Relaxed structures: K3Cu3As2

One point defect at a time was put into K3Cu3As2: K vacancy (18-fold site); K vacancy (14-fold site). The perfect cell has 32 atoms. Its lattice was held, and the atoms relaxed.

A neutral K vacancy (18-fold site) in K3Cu3As2 (R-3m), 32-atom cell, relaxed in r2SCAN:
{"group": "R-3m", "cell": {"a": 11.478, "c": 20.553}, "sites": [["As", "6c", 0, 0, 0.2398], ["As", "18h", 0.0092, 0.5046, 0.2476], ["Cu", "18g", 0, 0.2477, 0.5], ["Cu", "18h", 0.0933, 0.1866, 0.1715], ["K", "6c", 0, 0, 0.4067], ["K", "9e", 0, 0.5, 0], ["K", "18h", 0.0224, 0.5112, 0.5924]]}

A neutral K vacancy (18-fold site) in K3Cu3As2 (R-3m), 32-atom cell, relaxed in PBEsol:
{"group": "R-3m", "cell": {"a": 11.354, "c": 20.389}, "sites": [["As", "6c", 0, 0, 0.2414], ["As", "18h", 0.0087, 0.5043, 0.2485], ["Cu", "18g", 0, 0.2477, 0.5], ["Cu", "18h", 0.0929, 0.1857, 0.1715], ["K", "6c", 0, 0, 0.4078], ["K", "9e", 0, 0.5, 0], ["K", "18h", 0.0222, 0.5111, 0.592]]}

A neutral K vacancy (14-fold site) in K3Cu3As2 (R-3m), 32-atom cell, relaxed in r2SCAN:
{"group": "R3m", "cell": {"a": 11.478, "c": 20.553}, "sites": [["As", "3a", 0, 0, 0.2527], ["As", "3a", 0, 0, 0.7422], ["As", "9b", 0.1669, 0.3338, 0.0786], ["As", "9b", 0.1679, 0.3357, 0.5851], ["Cu", "9b", 0.0874, 0.1748, 0.6671], ["Cu", "9b", 0.1684, 0.0842, 0.3314], ["Cu", "18c", 0.0821, 0.4127, 0.6668], ["K", "3a", 0, 0, 0.0862], ["K", "3a", 0, 0, 0.5008], ["K", "9b", 0.0009, 0.5004, 0.088], ["K", "9b", 0.0037, 0.5019, 0.9065], ["K", "9b", 0.0461, 0.5231, 0.5121]]}

A neutral K vacancy (14-fold site) in K3Cu3As2 (R-3m), 32-atom cell, relaxed in PBEsol:
{"group": "R3m", "cell": {"a": 11.354, "c": 20.389}, "sites": [["As", "3a", 0, 0, 0.2517], ["As", "3a", 0, 0, 0.7445], ["As", "9b", 0.1669, 0.3338, 0.0797], ["As", "9b", 0.1676, 0.3352, 0.5844], ["Cu", "9b", 0.0859, 0.1717, 0.6665], ["Cu", "9b", 0.1686, 0.0843, 0.3314], ["Cu", "18c", 0.0818, 0.4129, 0.6667], ["K", "3a", 0, 0, 0.0854], ["K", "3a", 0, 0, 0.5006], ["K", "9b", 0.0008, 0.5004, 0.0875], ["K", "9b", 0.0035, 0.5018, 0.907], ["K", "9b", 0.0456, 0.5228, 0.5124]]}
